Relaxed structures: Au6InSb

In Au6InSb, every Au atom was replaced by Ag or Cd. Each began in the structure of Au6InSb, and the atoms and the lattice relaxed within its symmetry.

Au6InSb (I4/mmm), relaxed in LDA (GPAW):
{"group": "I4/mmm", "cell": {"a": 5.1, "c": 11.276}, "sites": [["Au", "4e", 0, 0, 0.2456], ["Au", "8g", 0, 0.5, 0.127], ["In", "2a", 0, 0, 0], ["Sb", "2b", 0, 0, 0.5]]}

Au6InSb (I4/mmm), relaxed in r2SCAN (our DFT code):
{"group": "I4/mmm", "cell": {"a": 5.222, "c": 11.319}, "sites": [["Au", "4e", 0, 0, 0.2448], ["Au", "8g", 0, 0.5, 0.1271], ["In", "2a", 0, 0, 0], ["Sb", "2b", 0, 0, 0.5]]}

Au6InSb (I4/mmm), relaxed in OFR2 (VASP):
{"group": "I4/mmm", "cell": {"a": 5.178, "c": 11.268}, "sites": [["Au", "4e", 0, 0, 0.2452], ["Au", "8g", 0, 0.5, 0.1273], ["In", "2a", 0, 0, 0], ["Sb", "2b", 0, 0, 0.5]]}

Au6InSb (I4/mmm), relaxed in HSE06 (our DFT code):
{"group": "I4/mmm", "cell": {"a": 5.173, "c": 11.469}, "sites": [["Au", "4e", 0, 0, 0.2454], ["Au", "8g", 0, 0.5, 0.1273], ["In", "2a", 0, 0, 0], ["Sb", "2b", 0, 0, 0.5]]}

Au6InSb (I4/mmm), relaxed in HISS (our DFT code):
{"group": "I4/mmm", "cell": {"a": 5.153, "c": 11.475}, "sites": [["Au", "4e", 0, 0, 0.2454], ["Au", "8g", 0, 0.5, 0.1272], ["In", "2a", 0, 0, 0], ["Sb", "2b", 0, 0, 0.5]]}

Au6InSb (I4/mmm), relaxed in WC (SIESTA):
{"group": "I4/mmm", "cell": {"a": 5.082, "c": 11.717}, "sites": [["Au", "4e", 0, 0, 0.2463], ["Au", "8g", 0, 0.5, 0.1285], ["In", "2a", 0, 0, 0], ["Sb", "2b", 0, 0, 0.5]]}

Ag6InSb (I4/mmm), relaxed in OFR2 (VASP):
{"group": "I4/mmm", "cell": {"a": 5.032, "c": 11.846}, "sites": [["Ag", "4e", 0, 0, 0.2463], ["Ag", "8g", 0, 0.5, 0.1315], ["In", "2a", 0, 0, 0], ["Sb", "2b", 0, 0, 0.5]]}

Ag6InSb (I4/mmm), relaxed in HSE06 (our DFT code):
{"group": "I4/mmm", "cell": {"a": 5.029, "c": 12.37}, "sites": [["Ag", "4e", 0, 0, 0.2483], ["Ag", "8g", 0, 0.5, 0.1322], ["In", "2a", 0, 0, 0], ["Sb", "2b", 0, 0, 0.5]]}

Ag6InSb (I4/mmm), relaxed in HISS (our DFT code):
{"group": "I4/mmm", "cell": {"a": 5.014, "c": 12.412}, "sites": [["Ag", "4e", 0, 0, 0.2484], ["Ag", "8g", 0, 0.5, 0.132], ["In", "2a", 0, 0, 0], ["Sb", "2b", 0, 0, 0.5]]}

Cd6InSb (I4/mmm), unstable to distortion according to a learned potential, relaxed in LDA (GPAW):
{"group": "I4/mmm", "cell": {"a": 5.576, "c": 11.316}, "sites": [["Cd", "4e", 0, 0, 0.244], ["Cd", "8g", 0, 0.5, 0.1269], ["In", "2a", 0, 0, 0], ["Sb", "2b", 0, 0, 0.5]]}

Cd6InSb (I4/mmm), unstable to distortion according to a learned potential, relaxed in r2SCAN (our DFT code):
{"group": "I4/mmm", "cell": {"a": 5.798, "c": 11.478}, "sites": [["Cd", "4e", 0, 0, 0.2444], ["Cd", "8g", 0, 0.5, 0.1262], ["In", "2a", 0, 0, 0], ["Sb", "2b", 0, 0, 0.5]]}

Cd6InSb (I4/mmm), unstable to distortion according to a learned potential, relaxed in OFR2 (VASP):
{"group": "I4/mmm", "cell": {"a": 5.707, "c": 11.449}, "sites": [["Cd", "4e", 0, 0, 0.2441], ["Cd", "8g", 0, 0.5, 0.1265], ["In", "2a", 0, 0, 0], ["Sb", "2b", 0, 0, 0.5]]}

Cd6InSb (I4/mmm), unstable to distortion according to a learned potential, relaxed in HSE06 (our DFT code):
{"group": "I4/mmm", "cell": {"a": 5.675, "c": 12.052}, "sites": [["Cd", "4e", 0, 0, 0.2442], ["Cd", "8g", 0, 0.5, 0.1275], ["In", "2a", 0, 0, 0], ["Sb", "2b", 0, 0, 0.5]]}

Cd6InSb (I4/mmm), unstable to distortion according to a learned potential, relaxed in HISS (our DFT code):
{"group": "I4/mmm", "cell": {"a": 5.67, "c": 11.911}, "sites": [["Cd", "4e", 0, 0, 0.2438], ["Cd", "8g", 0, 0.5, 0.1272], ["In", "2a", 0, 0, 0], ["Sb", "2b", 0, 0, 0.5]]}

Cd6InSb (I4/mmm), held on the lattice of Au6InSb, relaxed in PBEsol (our DFT code):
{"group": "I4/mmm", "cell": {"a": 5.13, "c": 11.35}, "sites": [["Cd", "4e", 0, 0, 0.2445], ["Cd", "8g", 0, 0.5, 0.1279], ["In", "2a", 0, 0, 0], ["Sb", "2b", 0, 0, 0.5]]}

Cd6InSb (I4/mmm), held on the lattice of Au6InSb, relaxed in r2SCAN (our DFT code):
{"group": "I4/mmm", "cell": {"a": 5.222, "c": 11.319}, "sites": [["Cd", "4e", 0, 0, 0.2439], ["Cd", "8g", 0, 0.5, 0.1275], ["In", "2a", 0, 0, 0], ["Sb", "2b", 0, 0, 0.5]]}

Cd6InSb (I4/mmm), held on the lattice of Au6InSb, relaxed in OFR2 (VASP):
{"group": "I4/mmm", "cell": {"a": 5.178, "c": 11.267}, "sites": [["Cd", "4e", 0, 0, 0.2439], ["Cd", "8g", 0, 0.5, 0.1275], ["In", "2a", 0, 0, 0], ["Sb", "2b", 0, 0, 0.5]]}

Cd6InSb (I4/mmm), held on the lattice of Au6InSb, relaxed in HSE06 (our DFT code):
{"group": "I4/mmm", "cell": {"a": 5.174, "c": 11.469}, "sites": [["Cd", "4e", 0, 0, 0.2443], ["Cd", "8g", 0, 0.5, 0.1279], ["In", "2a", 0, 0, 0], ["Sb", "2b", 0, 0, 0.5]]}

Cd6InSb (I4/mmm), held on the lattice of Au6InSb, relaxed in HISS (our DFT code):
{"group": "I4/mmm", "cell": {"a": 5.153, "c": 11.474}, "sites": [["Cd", "4e", 0, 0, 0.2438], ["Cd", "8g", 0, 0.5, 0.1278], ["In", "2a", 0, 0, 0], ["Sb", "2b", 0, 0, 0.5]]}
